Relaxed structures: Pt2In3Sn

The amount of Ag in Pt2In3Sn was varied, by putting it in place of one In atom (site 1 of 3) in cells of 24 and 12 atoms. In each cell the atoms and the lattice relaxed.

Ag substituting for In (site 1 of 3) in Pt2In3Sn (R3m), 8.33% Ag, relaxed in PBE (Quantum ESPRESSO):
{"group": "R3m", "cell": {"a": 9.165, "c": 22.442}, "sites": [["Ag", "3a", 0, 0, 0.873], ["In", "3a", 0, 0, 0.1241], ["In", "3a", 0, 0, 0.3765], ["In", "9b", 0.0012, 0.5006, 0.3763], ["In", "9b", 0.1675, 0.3351, 0.2071], ["In", "9b", 0.1705, 0.3409, 0.4597], ["Pt", "3a", 0, 0, 0.0004], ["Pt", "3a", 0, 0, 0.5008], ["Pt", "9b", 0.0008, 0.5004, 0.9989], ["Pt", "9b", 0.1701, 0.3403, 0.834], ["Sn", "3a", 0, 0, 0.6256], ["Sn", "9b", 0.0055, 0.5028, 0.6239]]}

Ag substituting for In (site 1 of 3) in Pt2In3Sn (R3m), 16.7% Ag, relaxed in PBE (Quantum ESPRESSO):
12
Lattice="-2.2911 3.9683 0 2.2911 3.9683 0 0 -2.6455 -14.8506" pbc="T T T"
Ag 0 0 -13.968
Sn 0 5.291 -12.16
Pt 0 0 -11.155
In 0 2.646 -10.221
In 0 0 -8.373
Pt 0 2.646 -7.398
In 0 5.291 -6.524
Sn 0 2.646 -4.597
Pt 0 5.291 -3.709
In 0 0 -2.755
In 0 5.291 -0.79
Pt 0 0 -0.028
